Relaxed structures: SiO2

In SiO2, a fraction x of the Si atoms was replaced by Ge. Every composition used one cell of 12 atoms with 4 of these sites, and the atoms and the lattice relaxed.

Si3GeO8 (C2), relaxed in r2SCAN:
{"group": "C2", "cell": {"a": 7.052, "b": 7.044, "c": 6.921, "beta": 90.22}, "sites": [["Ge", "2b", 0, 0.692, 0.5], ["O", "4c", 0.0493, 0.8257, 0.2958], ["O", "4c", 0.0667, 0.1813, 0.1807], ["O", "4c", 0.1716, 0.4437, 0.9292], ["O", "4c", 0.1921, 0.548, 0.5566], ["Si", "2a", 0, 0.31, 0], ["Si", "4c", 0.1909, 0.0004, 0.2472]]}

SiGeO4 (C2221), relaxed in r2SCAN:
{"group": "C222_1", "cell": {"a": 7.035, "b": 7.043, "c": 6.941}, "sites": [["Ge", "4a", 0.1842, 0, 0], ["O", "8c", 0.0386, 0.1903, 0.9414], ["O", "8c", 0.1823, 0.4496, 0.7038], ["Si", "4b", 0, 0.3164, 0.75]]}
